Orthorhombic CdAl2Bi2 from first principles

The starting structure is that of InSn4 (Cmmm), with In replaced by Cd and Sn replaced by equal parts of Al and Bi in one ordered arrangement.

Method
r2SCAN: meta-GGA DFT (our DFT code), gave the structure
LDA: plane-wave DFT (our DFT code), relaxed for itself
MACE-MPA-0: machine-learned potential, relaxed for itself

Computing times, on virtual CPUs of a shared Intel Xeon (Granite Rapids) server
Method | k-points | One run
r2SCAN (our DFT code) | 12×11×11 | 3 min on 2 CPUs
r2SCAN (VASP) | 12×11×11 | not given
LDA (our DFT code) | 12×11×11 | 2.5 min on 1 CPU
r2SCAN+D3(BJ)-ATM (our DFT code) | 12×11×11 | 88 s on 2 CPUs
MACE-MPA-0 | n/a | under 1 s on 1 CPU
One run is the wall time to compute the 5-atom cell from scratch, at fixed geometry with those k-points, plus any analysis of its bands, orbitals and charges, which differs between methods.

A machine-learned potential finds that this structure, once disturbed, distorts and gains at least 66 meV per atom. The density of states is a broadened average over interpolated bands, and can be 20% or more from the value at the Fermi level itself.

Structure
Orthorhombic, Cmmm (No. 65), with a = 3.333 Å, b = 25.756 Å, c = 3.131 Å
Al 4i (0, 0.4122, 0)
Cd 2a (0, 0, 0)
Bi 4i (0, 0.1816, 0)

Properties
Formation energy (eV/atom): r2SCAN gives 0.300, LDA gives 0.243, MACE-MPA-0 gives 0.230
Volume per atom (Å³): r2SCAN gives 26.87, LDA gives 25.08, MACE-MPA-0 gives 27.56
Density of states at E_F (states/eV per atom): r2SCAN gives 0.47, LDA gives 0.48

It has no band gap in r2SCAN, and the states at the Fermi level are mainly Al p and Bi p.

Stability
At 0 K, MACE-MPA-0 finds it unstable, with imaginary vibration at the zone centre (down to 26i cm⁻¹). In r2SCAN it is unstable against its elements.